Monoclinic K2FeS2O6 from first principles

The starting structure is that of K2CoSe2O6 (P-1), with Co replaced by Fe, and Se replaced by S.

Method
VASP relaxed the atoms and the lattice in PBE+U, with PBE PAW potentials (O, S, K_sv, Fe_pv), a 520 eV cutoff, Gaussian smearing of 0.05 eV, U = 5.3 eV on Fe d and 4×4×3 k-points along the computed cell's own vectors. r2SCAN was run once at that geometry, with no U, from the same starting spins. The spins are collinear and spin–orbit coupling is left out, so no moment has an orbital part. An atom's moment is the part within a sphere round it, so the atoms' moments needn't add up to the cell's. In a test, such moments on V to Ni lay typically 0.2 to 0.4 μB from measured ordered moments. In a test, a search of spin orders like the one below ended with antiparallel spins for three in four known antiferromagnets, and with parallel ones for seven in eight ferromagnets.

Computing times, on virtual CPUs of a shared server
Method | k-points | Work | Runs | Total CPU time
PBE+U (VASP) | 4×4×3 | 1 cell of 22 atoms, relaxed | 9 | 3.9 h
r2SCAN (VASP) | 4×4×3 | 1 cell of 22 atoms, fixed geometry | 1 | 4.1 h
A total includes any relaxation, mostly from another method's geometry, and further runs for band edges, spin states, other properties or references, whose cells and meshes can differ.

The relaxed crystal lies within 0.1 Å of the higher symmetry R-3m. In a test of crystals so near a higher symmetry, about one in twenty had stopped over 1 meV per atom short of its minimum. The PBE+U formation energy is against the pure elements, each relaxed by the same method but with no U on Fe. It includes the fitted corrections of Wang et al. (2021) that the Materials Project uses: −0.687 eV for each O and −2.256 eV for each Fe. In a test on known compounds, such values lay typically 0.05 eV per atom from measured enthalpies, and over 0.18 in one case of ten. It doesn't show whether the crystal is stable against other compounds.

Results
Property | Method and value
Net spin moment of the 22-atom cell | PBE+U gives 0.00 μB, r2SCAN gives 0.00 μB
Formation energy | PBE+U gives −1.921 eV/atom
Volume | PBE+U gives 14.56 Å³ per atom

In PBE+U the state given has antiparallel spins that cancel, and a gap at the computed k-points. Its spins started with sizes of 5 μB on Fe. The cell was doubled to hold this order. The crystal was first relaxed from a start with parallel spins, and two other patterns of signs were then tried at that geometry. The lower lay 3 meV per atom of Fe below the first state, so it was relaxed in its turn and is the one given. The first had parallel spins, with a net moment of 8.00 μB for this cell. So small a difference leaves the true order open. The relaxation kept the symmetry of the atoms and their starting spins. Any distortions of under 0.02 Å were then averaged out. The crystal started in the space group P-1 and ended in C2/m. That change may belong to this one state at 0 K, and need not be seen in a sample.

Structure
The crystal is monoclinic (C2/m). Its 22-atom cell in extended XYZ format, in Å:
22
Lattice="-5.453 0.0075 -0.0221 0.0297 3.12 -6.2426 0.0164 -6.3124 -6.1922" pbc="T T T"
O -1.469 -5.452 -7.581
O -1.218 -2.453 -4.84
O 0.013 -4.591 -4.833
O -2.7 -3.313 -7.588
O -3.938 -5.449 -7.591
O -4.202 -2.448 -4.852
O -4.189 -0.732 -7.617
O -3.938 2.267 -4.876
O -2.707 0.129 -4.869
O 0.033 1.399 -7.602
O -1.204 -0.736 -7.605
O -1.469 2.264 -4.866
S 0.018 -3.166 -5.454
S -2.705 -4.739 -6.967
S -2.702 1.554 -5.49
S 0.028 -0.027 -6.981
K 0.031 -3.177 -8.668
K -2.688 -1.608 -9.995
K -2.719 -1.577 -2.461
K 0.015 -0.015 -3.767
Fe 0 0 0
Fe -2.703 -1.592 -6.228

Spin moments in μB, in the same order of atoms:
PBE+U: 0.02 −0.02 0.02 −0.02 0.02 −0.02 −0.02 0.02 −0.02 0.02 −0.02 0.02 0.00 0.00 0.00 0.00 0.00 0.00 0.00 0.00 3.76 −3.76
r2SCAN: 0.03 −0.03 0.03 −0.03 0.03 −0.03 −0.03 0.03 −0.03 0.03 −0.03 0.03 0.00 0.00 0.00 0.00 0.00 0.00 0.00 0.00 3.66 −3.66